Tetragonal BaMn2Si2 from first principles

BaMn2Si2 was derived from BaMn2Sn2 (I4/mmm) by replacing Sn by Si.

Structure relaxed by PBEsol in our DFT code. Relaxed separately: the hybrid HSE06 (our DFT code), the machine-learned potential MACE-MPA-0 and r2SCAN (our DFT code).

Computing times, on virtual CPUs of a shared AMD EPYC server
Method | k-points | One run
PBEsol (our DFT code) | 8×8×8 | 47 s on 1 CPU
r2SCAN (our DFT code) | 8×8×8 | 39 s on 1 CPU
r2SCAN-L (VASP) | 8×8×8 | not given
HSE12 (our DFT code) | 7×7×7 | 1.9 min on 6 CPUs
HSE06 (our DFT code) | 7×7×7 | 83 s on 6 CPUs
MACE-MPA-0 | n/a | under 1 s on 1 CPU
PBEsol+DMFT (w2dynamics) | 8×8×8 | not given
One run is the wall time to compute the 5-atom cell from scratch, at fixed geometry with those k-points, plus any analysis of its bands, orbitals and charges, which differs between methods. DMFT's k-points and times are for primitive cells, which can have fewer atoms, and one run covers its bands and all the iterations of its loop.

The formation energy's elemental references include antiferromagnetic fcc Mn. HSE06 tends to make a metal's bands too wide and its moments too large, so a GGA is often nearer to measurement. The density of states is a broadened average over interpolated bands, and can be 20% or more from the value at the Fermi level itself. Bulk BaMn2Si2 was computed with one antiparallel order, which can lower its symmetry. At its relaxed geometry under PBEsol, the parallel order ends within 15 meV per magnetic atom, so the true order is left open. A review of the runs doubts the density of states from r2SCAN (our DFT code), HSE12 (our DFT code) and HSE06 (our DFT code), as this method may have relaxed the cell to another structure than the given one.

The crystal is tetragonal (I4/mmm). Its primitive cell in extended XYZ format, in Å:
5
Lattice="-4.1702 0 0 0 4.1702 0 2.0851 -2.0851 -5.5624" pbc="T T T"
Mn -2.085 0 -2.781
Mn 0 2.085 -2.781
Si -2.085 2.085 -1.67
Si 0 0 -3.893
Ba 0 0 0

Formation energy (eV/atom): PBEsol gives −0.245, HSE06 gives −0.376, MACE-MPA-0 gives −0.272, r2SCAN gives −0.405
Volume per atom (Å³): PBEsol gives 19.35, HSE06 gives 21.60, MACE-MPA-0 gives 20.43, r2SCAN gives 20.74
Bulk modulus (GPa): MACE-MPA-0 gives 58, r2SCAN gives 62
Density of states at E_F (states/eV per atom): PBEsol gives 0.77, HSE06 gives 0.11, r2SCAN gives 0.24
Shear modulus (GPa): MACE-MPA-0 gives 23, r2SCAN gives 54
Debye temperature from elasticity (K): MACE-MPA-0 gives 262, r2SCAN gives 399

It has no band gap in PBEsol, and the states at the Fermi level are mainly Mn d. It has none in HSE12 or HSE06 either. Dynamical mean-field theory (PBEsol+DMFT in w2dynamics; U = 6 eV and J = 0.76 eV on Mn d) describes the paramagnet at 600 K. Such results depend on U and J. The paramagnet is a bad metal, in which d electrons of Mn scatter too strongly to form quasiparticles, so it has no mass enhancement. It has unscreened d moments of up to 2.1 μB.

At 0 K, PBEsol finds no imaginary vibration at the zone centre.